Relaxed structures: In4Se3S

Sheets with different numbers of (100) layers were taken from layered In4Se3S, stacked as in the bulk. Indices refer to the conventional cell of the ordered crystal (C2/m). On the hexagonal axes of the simpler crystal in which S and Se aren't told apart, (100) is of the type {0001}. Each sheet stands free in vacuum, and its atoms and in-plane lattice relaxed.

A sheet of In4Se3S (C2/m), 1 layer, relaxed in PBE+D3(BJ) (GPAW):
8
Lattice="6.8794 0 0 0 3.9747 0 0 0 18.3981" pbc="T T F"
Se 1.187 1.987 6.479
S 4.625 0 6.664
In 2.349 0 7.801
In 5.756 1.987 7.797
In 2.332 0 10.587
In 5.769 1.987 10.585
Se 4.625 0 11.908
Se 1.184 1.987 11.906

A sheet of In4Se3S (C2/m), 2 layers, relaxed in PBE+D3(BJ) (GPAW):
16
Lattice="6.8824 0 0 0 3.9763 0 0 0 26.8043" pbc="T T F"
Se 1.19 1.988 6.469
S 4.63 0 6.654
In 2.353 0 7.789
In 5.761 1.988 7.785
In 2.336 0 10.575
In 5.775 1.988 10.572
Se 4.631 0 11.89
Se 1.187 1.988 11.888
Se 2.339 0 14.916
Se 5.778 1.988 14.915
In 4.634 0 16.232
In 1.19 1.988 16.23
In 4.647 0 19.019
In 1.173 1.988 19.015
S 5.779 1.988 20.151
Se 2.336 0 20.336
